Relaxed structures: GaAl2Sb3

Films of GaAl2Sb3 with (100) faces were cut to different thicknesses. Each has the bulk's composition, and bare surfaces. Indices refer to the conventional cell of the ordered crystal (Imm2). On the cubic axes of the simpler crystal in which Al and Ga aren't told apart, (100) is of the type {110}. The in-plane lattice was held at the bulk's, and all atoms relaxed.

The (100) surface of GaAl2Sb3 (Imm2), 4.4 Å film, relaxed in PBEsol (VASP):
12
Lattice="13.0495 0 0 0 6.1427 0 0 0 15.1774" pbc="T T F"
Sb 0 1.77 6.227
Sb 4.357 1.796 6.205
Sb 8.692 1.796 6.205
Al 2.18 2.815 7.34
Ga 6.525 2.828 7.307
Al 10.869 2.815 7.34
Al 4.345 5.886 7.837
Al 8.705 5.886 7.837
Ga 0 5.899 7.87
Sb 6.525 4.842 8.95
Sb 2.167 4.868 8.973
Sb 10.882 4.868 8.973

The (100) surface of GaAl2Sb3 (Imm2), 6.5 Å film, relaxed in PBEsol (VASP):
18
Lattice="13.0495 0 0 0 6.1427 0 0 0 17.3548" pbc="T T F"
Sb 0 1.461 6.239
Sb 4.372 1.505 6.227
Sb 8.678 1.505 6.227
Al 2.176 2.786 7.025
Ga 6.525 2.825 7.003
Al 10.873 2.786 7.025
Ga 0 0.357 8.677
Al 4.346 0.381 8.677
Al 8.704 0.381 8.677
Sb 2.171 4.871 8.677
Sb 6.525 4.87 8.677
Sb 10.879 4.871 8.677
Al 2.176 2.786 10.33
Al 10.873 2.786 10.33
Ga 6.525 2.825 10.352
Sb 0 1.461 11.116
Sb 4.372 1.505 11.128
Sb 8.678 1.505 11.128

The (100) surface of GaAl2Sb3 (Imm2), 8.7 Å film, relaxed in PBEsol (VASP):
24
Lattice="13.0495 0 0 0 6.1427 0 0 0 19.5322" pbc="T T F"
Sb 0 1.462 6.22
Sb 4.364 1.517 6.192
Sb 8.686 1.517 6.192
Al 2.171 2.727 7.091
Al 10.879 2.727 7.091
Ga 6.525 2.757 7.067
Al 4.349 0.202 8.529
Al 8.701 0.202 8.529
Ga 0 0.184 8.562
Sb 2.17 4.785 8.76
Sb 6.525 4.777 8.752
Sb 10.879 4.785 8.76
Sb 0 1.705 10.78
Sb 4.355 1.713 10.773
Sb 8.695 1.713 10.773
Al 2.176 3.274 11.003
Ga 6.525 3.255 10.971
Al 10.874 3.274 11.003
Al 4.354 5.799 12.441
Al 8.696 5.799 12.441
Ga 0 5.829 12.466
Sb 6.525 4.534 13.313
Sb 2.161 4.588 13.34
Sb 10.889 4.588 13.34
